Relaxed structures: CaAl4O7

In CaAl4O7, a fraction x of the Ca atoms was replaced by Cd. Every composition used one cell of 24 atoms with 2 of these sites, and the atoms and the lattice relaxed.

CaAl4O7 (C2/c), relaxed in LDA (VASP):
{"group": "C2/c", "cell": {"a": 12.784, "b": 8.84, "c": 5.392, "beta": 107.34}, "sites": [["Al", "8f", 0.1186, 0.4415, 0.7293], ["Al", "8f", 0.1626, 0.0869, 0.8066], ["Ca", "4e", 0, 0.1889, 0.25], ["O", "4e", 0, 0.464, 0.25], ["O", "8f", 0.1134, 0.0543, 0.0708], ["O", "8f", 0.1169, 0.2539, 0.6423], ["O", "8f", 0.193, 0.4432, 0.0711]]}

CaAl4O7 (C2/c), relaxed in r2SCAN+D4 (our DFT code):
{"group": "C2/c", "cell": {"a": 12.813, "b": 8.852, "c": 5.436, "beta": 106.41}, "sites": [["Al", "8f", 0.1205, 0.4405, 0.7441], ["Al", "8f", 0.163, 0.0862, 0.8041], ["Ca", "4e", 0, 0.1947, 0.25], ["O", "4e", 0, 0.4678, 0.25], ["O", "8f", 0.1152, 0.0542, 0.0704], ["O", "8f", 0.1185, 0.2548, 0.6479], ["O", "8f", 0.1929, 0.4428, 0.0808]]}

CaAl4O7 (C2/c), relaxed in mBEEF (VASP):
{"group": "C2/c", "cell": {"a": 12.903, "b": 8.889, "c": 5.467, "beta": 106.37}, "sites": [["Al", "8f", 0.1209, 0.4404, 0.7505], ["Al", "8f", 0.1645, 0.0859, 0.8017], ["Ca", "4e", 0, 0.1936, 0.25], ["O", "4e", 0, 0.4706, 0.25], ["O", "8f", 0.1165, 0.05, 0.064], ["O", "8f", 0.12, 0.2557, 0.6553], ["O", "8f", 0.1925, 0.445, 0.0849]]}

CaAl4O7 (C2/c), relaxed in PBE0 (our DFT code):
{"group": "C2/c", "cell": {"a": 12.867, "b": 8.884, "c": 5.446, "beta": 106.51}, "sites": [["Al", "8f", 0.1202, 0.4402, 0.7432], ["Al", "8f", 0.1635, 0.0859, 0.8049], ["Ca", "4e", 0, 0.1938, 0.25], ["O", "4e", 0, 0.4686, 0.25], ["O", "8f", 0.1157, 0.0532, 0.0702], ["O", "8f", 0.1185, 0.2544, 0.6502], ["O", "8f", 0.1928, 0.4444, 0.0797]]}

CaCdAl8O14 (C2), relaxed in PBEsol (our DFT code):
{"group": "C2", "cell": {"a": 12.753, "b": 8.9, "c": 5.422, "beta": 106.28}, "sites": [["Al", "4c", 0.1202, 0.4391, 0.4824], ["Al", "4c", 0.121, 0.5606, 0.9837], ["Al", "4c", 0.1599, 0.0852, 0.5616], ["Al", "4c", 0.16, 0.9157, 0.0641], ["Ca", "2b", 0, 0.7989, 0.5], ["Cd", "2a", 0, 0.2028, 0], ["O", "2a", 0, 0.4684, 0], ["O", "2b", 0, 0.5324, 0.5], ["O", "4c", 0.1128, 0.0607, 0.8355], ["O", "4c", 0.1153, 0.2512, 0.3915], ["O", "4c", 0.1162, 0.9375, 0.3404], ["O", "4c", 0.1171, 0.7486, 0.8984], ["O", "4c", 0.1944, 0.4446, 0.8199], ["O", "4c", 0.1946, 0.5555, 0.3211]]}

CaCdAl8O14 (C2), relaxed in LDA (VASP):
{"group": "C2", "cell": {"a": 12.643, "b": 8.843, "c": 5.382, "beta": 106.49}, "sites": [["Al", "4c", 0.12, 0.4398, 0.4787], ["Al", "4c", 0.1207, 0.5602, 0.9797], ["Al", "4c", 0.1593, 0.0854, 0.5625], ["Al", "4c", 0.1594, 0.9152, 0.0648], ["Ca", "2b", 0, 0.7996, 0.5], ["Cd", "2a", 0, 0.2023, 0], ["O", "2a", 0, 0.4675, 0], ["O", "2b", 0, 0.5339, 0.5], ["O", "4c", 0.1121, 0.0607, 0.8362], ["O", "4c", 0.1148, 0.2512, 0.3909], ["O", "4c", 0.1155, 0.937, 0.3414], ["O", "4c", 0.1165, 0.7486, 0.8965], ["O", "4c", 0.1947, 0.4447, 0.8171], ["O", "4c", 0.195, 0.5555, 0.3182]]}

CaCdAl8O14 (C2), relaxed in r2SCAN+D4 (our DFT code):
{"group": "C2", "cell": {"a": 12.685, "b": 8.849, "c": 5.416, "beta": 105.73}, "sites": [["Al", "4c", 0.1215, 0.4387, 0.4909], ["Al", "4c", 0.122, 0.5607, 0.9918], ["Al", "4c", 0.1601, 0.0852, 0.5601], ["Al", "4c", 0.1601, 0.9158, 0.0621], ["Ca", "2b", 0, 0.7964, 0.5], ["Cd", "2a", 0, 0.2055, 0], ["O", "2a", 0, 0.4699, 0], ["O", "2b", 0, 0.5299, 0.5], ["O", "4c", 0.1134, 0.0606, 0.8346], ["O", "4c", 0.1166, 0.9383, 0.3387], ["O", "4c", 0.1166, 0.252, 0.3944], ["O", "4c", 0.1179, 0.7477, 0.9006], ["O", "4c", 0.1945, 0.4442, 0.8255], ["O", "4c", 0.1946, 0.5559, 0.3263]]}

CaCdAl8O14 (C2), relaxed in mBEEF (VASP):
{"group": "C2", "cell": {"a": 12.763, "b": 8.883, "c": 5.442, "beta": 105.54}, "sites": [["Al", "4c", 0.1219, 0.4383, 0.4963], ["Al", "4c", 0.1224, 0.5611, 0.9973], ["Al", "4c", 0.1614, 0.0846, 0.5594], ["Al", "4c", 0.1614, 0.9164, 0.0616], ["Ca", "2b", 0, 0.7964, 0.5], ["Cd", "2a", 0, 0.2058, 0], ["O", "2a", 0, 0.4726, 0], ["O", "2b", 0, 0.5269, 0.5], ["O", "4c", 0.1146, 0.058, 0.8318], ["O", "4c", 0.1179, 0.2524, 0.401], ["O", "4c", 0.1183, 0.9407, 0.3362], ["O", "4c", 0.1192, 0.7473, 0.9078], ["O", "4c", 0.1942, 0.4467, 0.8283], ["O", "4c", 0.1943, 0.5536, 0.3291]]}

CaCdAl8O14 (C2), relaxed in HSE06 (our DFT code):
{"group": "C2", "cell": {"a": 12.74, "b": 8.878, "c": 5.425, "beta": 105.78}, "sites": [["Al", "4c", 0.1212, 0.4384, 0.49], ["Al", "4c", 0.1217, 0.5611, 0.991], ["Al", "4c", 0.1606, 0.0848, 0.5613], ["Al", "4c", 0.1606, 0.9162, 0.0634], ["Ca", "2b", 0, 0.797, 0.5], ["Cd", "2a", 0, 0.2047, 0], ["O", "2a", 0, 0.4704, 0], ["O", "2b", 0, 0.5293, 0.5], ["O", "4c", 0.1139, 0.0601, 0.8354], ["O", "4c", 0.1164, 0.2515, 0.3964], ["O", "4c", 0.1171, 0.9388, 0.3395], ["O", "4c", 0.1178, 0.7481, 0.903], ["O", "4c", 0.1944, 0.4459, 0.8242], ["O", "4c", 0.1946, 0.5543, 0.325]]}

CaCdAl8O14 (C2), relaxed in PBE0 (our DFT code):
{"group": "C2", "cell": {"a": 12.735, "b": 8.876, "c": 5.424, "beta": 105.78}, "sites": [["Al", "4c", 0.1212, 0.4384, 0.49], ["Al", "4c", 0.1217, 0.561, 0.9909], ["Al", "4c", 0.1605, 0.0849, 0.5613], ["Al", "4c", 0.1606, 0.9161, 0.0633], ["Ca", "2b", 0, 0.7969, 0.5], ["Cd", "2a", 0, 0.2048, 0], ["O", "2a", 0, 0.4703, 0], ["O", "2b", 0, 0.5294, 0.5], ["O", "4c", 0.1138, 0.0601, 0.8354], ["O", "4c", 0.1164, 0.2516, 0.3964], ["O", "4c", 0.1171, 0.9389, 0.3395], ["O", "4c", 0.1178, 0.7481, 0.903], ["O", "4c", 0.1944, 0.4459, 0.8242], ["O", "4c", 0.1946, 0.5543, 0.325]]}

CdAl4O7 (C2/c), relaxed in LDA (VASP):
{"group": "C2/c", "cell": {"a": 12.563, "b": 8.835, "c": 5.375, "beta": 106.2}, "sites": [["Al", "8f", 0.1213, 0.4392, 0.7265], ["Al", "8f", 0.1571, 0.0841, 0.8177], ["Cd", "4e", 0, 0.2072, 0.25], ["O", "4e", 0, 0.4684, 0.25], ["O", "8f", 0.1136, 0.066, 0.0981], ["O", "8f", 0.1148, 0.2497, 0.6436], ["O", "8f", 0.1963, 0.4457, 0.0637]]}

CdAl4O7 (C2/c), relaxed in r2SCAN+D4 (our DFT code):
{"group": "C2/c", "cell": {"a": 12.592, "b": 8.833, "c": 5.404, "beta": 105.39}, "sites": [["Al", "8f", 0.1227, 0.4384, 0.7383], ["Al", "8f", 0.1577, 0.0836, 0.8157], ["Cd", "4e", 0, 0.2103, 0.25], ["O", "4e", 0, 0.471, 0.25], ["O", "8f", 0.1143, 0.0655, 0.0964], ["O", "8f", 0.1163, 0.2505, 0.647], ["O", "8f", 0.1961, 0.4454, 0.0716]]}

CdAl4O7 (C2/c), relaxed in HSE06 (our DFT code):
{"group": "C2/c", "cell": {"a": 12.647, "b": 8.859, "c": 5.413, "beta": 105.44}, "sites": [["Al", "8f", 0.1223, 0.4381, 0.7374], ["Al", "8f", 0.1582, 0.0834, 0.8171], ["Cd", "4e", 0, 0.2093, 0.25], ["O", "4e", 0, 0.4711, 0.25], ["O", "8f", 0.1147, 0.065, 0.0974], ["O", "8f", 0.116, 0.25, 0.6493], ["O", "8f", 0.196, 0.447, 0.0701]]}
